Relaxed structures: Mn2Pt5Co

Biaxial strain was applied to Mn2Pt5Co in the (0001) plane. Positive strain is tensile. Indices refer to the conventional cell of the ordered crystal (P3m1). The atoms and the rest of the lattice relaxed, so that the only stress is the imposed one.

Mn2Pt5Co (P3m1), spin-polarized, relaxed in PBEsol (VASP):
{"group": "P3m1", "cell": {"a": 2.733, "c": 17.492}, "sites": [["Co", "1b", "1/3", "2/3", 0.8814], ["Mn", "1c", "2/3", "1/3", 0.5039], ["Mn", "1c", "2/3", "1/3", 0.988], ["Pt", "1b", "1/3", "2/3", 0.1088], ["Pt", "1b", "1/3", "2/3", 0.3831], ["Pt", "1b", "1/3", "2/3", 0.6253], ["Pt", "1c", "2/3", "1/3", 0.246], ["Pt", "1c", "2/3", "1/3", 0.7634]]}

Mn2Pt5Co (P3m1), +1.5% biaxial strain in the (0001) plane, spin-polarized, relaxed in PBEsol (VASP):
{"group": "P3m1", "cell": {"a": 2.774, "c": 17.245}, "sites": [["Co", "1b", "1/3", "2/3", 0.8813], ["Mn", "1c", "2/3", "1/3", 0.5038], ["Mn", "1c", "2/3", "1/3", 0.9883], ["Pt", "1b", "1/3", "2/3", 0.109], ["Pt", "1b", "1/3", "2/3", 0.3831], ["Pt", "1b", "1/3", "2/3", 0.6252], ["Pt", "1c", "2/3", "1/3", 0.246], ["Pt", "1c", "2/3", "1/3", 0.7632]]}

Mn2Pt5Co (P3m1), +3% biaxial strain in the (0001) plane, spin-polarized, relaxed in PBEsol (VASP):
{"group": "P3m1", "cell": {"a": 2.815, "c": 16.961}, "sites": [["Co", "1b", "1/3", "2/3", 0.8817], ["Mn", "1c", "2/3", "1/3", 0.5036], ["Mn", "1c", "2/3", "1/3", 0.9886], ["Pt", "1b", "1/3", "2/3", 0.1089], ["Pt", "1b", "1/3", "2/3", 0.3827], ["Pt", "1b", "1/3", "2/3", 0.6253], ["Pt", "1c", "2/3", "1/3", 0.2456], ["Pt", "1c", "2/3", "1/3", 0.7635]]}

Mn2Pt5Co (P3m1), +3% biaxial strain in the (0001) plane, other dimensions held, spin-polarized, relaxed in PBEsol (VASP):
{"group": "P3m1", "cell": {"a": 2.815, "c": 17.493}, "sites": [["Co", "1b", "1/3", "2/3", 0.8788], ["Mn", "1c", "2/3", "1/3", 0.5037], ["Mn", "1c", "2/3", "1/3", 0.9894], ["Pt", "1b", "1/3", "2/3", 0.1105], ["Pt", "1b", "1/3", "2/3", 0.3837], ["Pt", "1b", "1/3", "2/3", 0.6245], ["Pt", "1c", "2/3", "1/3", 0.2471], ["Pt", "1c", "2/3", "1/3", 0.7621]]}
